Relaxed structures: Ba2SrTi3O9

A uniaxial stress strained Ba2SrTi3O9 along [100]. Positive strain is tensile. The atoms and the rest of the lattice relaxed, so that the only stress is the imposed one.

Ba2SrTi3O9 (Amm2), relaxed in r2SCAN (VASP):
{"group": "Amm2", "cell": {"a": 3.955, "b": 16.922, "c": 5.663}, "sites": [["Ba", "4d", 0, 0.1669, 0.1651], ["O", "2a", 0, 0, 0.1799], ["O", "4d", 0, 0.1634, 0.677], ["O", "4e", 0.5, 0.0811, 0.9256], ["O", "4e", 0.5, 0.082, 0.4329], ["O", "4e", 0.5, 0.2479, 0.4301], ["Sr", "2a", 0, 0, 0.6577], ["Ti", "2b", 0.5, 0, 0.1525], ["Ti", "4e", 0.5, 0.1646, 0.6544]]}

Ba2SrTi3O9 (Amm2), relaxed in PBE (Quantum ESPRESSO):
{"group": "Amm2", "cell": {"a": 3.962, "b": 17.161, "c": 5.773}, "sites": [["Ba", "4d", 0, 0.1672, 0.1614], ["O", "2a", 0, 0, 0.1857], ["O", "4d", 0, 0.163, 0.6816], ["O", "4e", 0.5, 0.0804, 0.9295], ["O", "4e", 0.5, 0.0823, 0.4375], ["O", "4e", 0.5, 0.2463, 0.4356], ["Sr", "2a", 0, 0, 0.6469], ["Ti", "2b", 0.5, 0, 0.1428], ["Ti", "4e", 0.5, 0.1638, 0.6469]]}

Ba2SrTi3O9 (Amm2), -0.75% uniaxial strain along [100], relaxed in r2SCAN (VASP):
{"group": "Amm2", "cell": {"a": 3.926, "b": 16.968, "c": 5.681}, "sites": [["Ba", "4d", 0, 0.167, 0.1646], ["O", "2a", 0, 0, 0.1815], ["O", "4d", 0, 0.1635, 0.6783], ["O", "4e", 0.5, 0.0808, 0.9256], ["O", "4e", 0.5, 0.0822, 0.4333], ["O", "4e", 0.5, 0.2477, 0.4305], ["Sr", "2a", 0, 0, 0.6565], ["Ti", "2b", 0.5, 0, 0.1512], ["Ti", "4e", 0.5, 0.1645, 0.6533]]}

Ba2SrTi3O9 (Amm2), -0.75% uniaxial strain along [100], relaxed in PBE (Quantum ESPRESSO):
{"group": "Amm2", "cell": {"a": 3.932, "b": 17.217, "c": 5.797}, "sites": [["Ba", "4d", 0, 0.1673, 0.1609], ["O", "2a", 0, 0, 0.1873], ["O", "4d", 0, 0.1631, 0.6833], ["O", "4e", 0.5, 0.0801, 0.9293], ["O", "4e", 0.5, 0.0825, 0.4378], ["O", "4e", 0.5, 0.2459, 0.4361], ["Sr", "2a", 0, 0, 0.6455], ["Ti", "2b", 0.5, 0, 0.1412], ["Ti", "4e", 0.5, 0.1637, 0.6458]]}

Ba2SrTi3O9 (Amm2), -1.5% uniaxial strain along [100], relaxed in r2SCAN (VASP):
{"group": "Amm2", "cell": {"a": 3.896, "b": 17.018, "c": 5.701}, "sites": [["Ba", "4d", 0, 0.167, 0.836], ["O", "2a", 0, 0, 0.8167], ["O", "4d", 0, 0.1636, 0.32], ["O", "4e", 0.5, 0.0806, 0.0744], ["O", "4e", 0.5, 0.0823, 0.5662], ["O", "4e", 0.5, 0.2473, 0.569], ["Sr", "2a", 0, 0, 0.3449], ["Ti", "2b", 0.5, 0, 0.8507], ["Ti", "4e", 0.5, 0.1644, 0.3481]]}

Ba2SrTi3O9 (Amm2), -1.5% uniaxial strain along [100], relaxed in PBE (Quantum ESPRESSO):
{"group": "Amm2", "cell": {"a": 3.902, "b": 17.277, "c": 5.822}, "sites": [["Ba", "4d", 0, 0.1673, 0.1601], ["O", "2a", 0, 0, 0.1891], ["O", "4d", 0, 0.1633, 0.6854], ["O", "4e", 0.5, 0.0798, 0.9291], ["O", "4e", 0.5, 0.0827, 0.4381], ["O", "4e", 0.5, 0.2455, 0.4366], ["Sr", "2a", 0, 0, 0.6439], ["Ti", "2b", 0.5, 0, 0.1394], ["Ti", "4e", 0.5, 0.1636, 0.6447]]}

Ba2SrTi3O9 (Amm2), -2.25% uniaxial strain along [100], relaxed in r2SCAN (VASP):
{"group": "Amm2", "cell": {"a": 3.866, "b": 17.072, "c": 5.724}, "sites": [["Ba", "4d", 0, 0.167, 0.8367], ["O", "2a", 0, 0, 0.8146], ["O", "4d", 0, 0.1637, 0.3181], ["O", "4e", 0.5, 0.0803, 0.0744], ["O", "4e", 0.5, 0.0825, 0.5658], ["O", "4e", 0.5, 0.247, 0.5684], ["Sr", "2a", 0, 0, 0.3464], ["Ti", "2b", 0.5, 0, 0.8527], ["Ti", "4e", 0.5, 0.1644, 0.3496]]}

Ba2SrTi3O9 (Amm2), -2.25% uniaxial strain along [100], relaxed in PBE (Quantum ESPRESSO):
{"group": "Amm2", "cell": {"a": 3.872, "b": 17.342, "c": 5.85}, "sites": [["Ba", "4d", 0, 0.1674, 0.1593], ["O", "2a", 0, 0, 0.191], ["O", "4d", 0, 0.1634, 0.6877], ["O", "4e", 0.5, 0.0795, 0.9288], ["O", "4e", 0.5, 0.0829, 0.4384], ["O", "4e", 0.5, 0.245, 0.4371], ["Sr", "2a", 0, 0, 0.6422], ["Ti", "2b", 0.5, 0, 0.1374], ["Ti", "4e", 0.5, 0.1635, 0.6434]]}

Ba2SrTi3O9 (Amm2), -2.25% uniaxial strain along [100], other dimensions held, relaxed in r2SCAN (VASP):
{"group": "Amm2", "cell": {"a": 3.866, "b": 16.923, "c": 5.663}, "sites": [["Ba", "4d", 0, 0.1669, 0.1653], ["O", "2a", 0, 0, 0.1824], ["O", "4d", 0, 0.1637, 0.679], ["O", "4e", 0.5, 0.0807, 0.9237], ["O", "4e", 0.5, 0.0821, 0.4322], ["O", "4e", 0.5, 0.2479, 0.4287], ["Sr", "2a", 0, 0, 0.658], ["Ti", "2b", 0.5, 0, 0.1526], ["Ti", "4e", 0.5, 0.1647, 0.6547]]}

Ba2SrTi3O9 (Amm2), -2.25% uniaxial strain along [100], other dimensions held, relaxed in PBE (Quantum ESPRESSO):
{"group": "Pm", "cell": {"a": 5.773, "b": 3.872, "c": 9.054, "beta": 108.59}, "sites": [["Ba", "1a", 0.0055, 0, 0.3343], ["Ba", "1a", 0.6712, 0, 0.6657], ["O", "1a", 0.1519, 0, 0.6731], ["O", "1a", 0.4788, 0, 0.3269], ["O", "1a", 0.8112, 0, 0], ["O", "1b", 0.1528, 0.5, 0.16], ["O", "1b", 0.3199, 0.5, 0.5075], ["O", "1b", 0.481, 0.5, 0.835], ["O", "1b", 0.646, 0.5, 0.165], ["O", "1b", 0.8123, 0.5, 0.4925], ["O", "1b", 0.9929, 0.5, 0.84], ["Sr", "1a", 0.352, 0, 0], ["Ti", "1b", 0.1893, 0.5, 0.672], ["Ti", "1b", 0.5172, 0.5, 0.328], ["Ti", "1b", 0.8577, 0.5, 0]]}
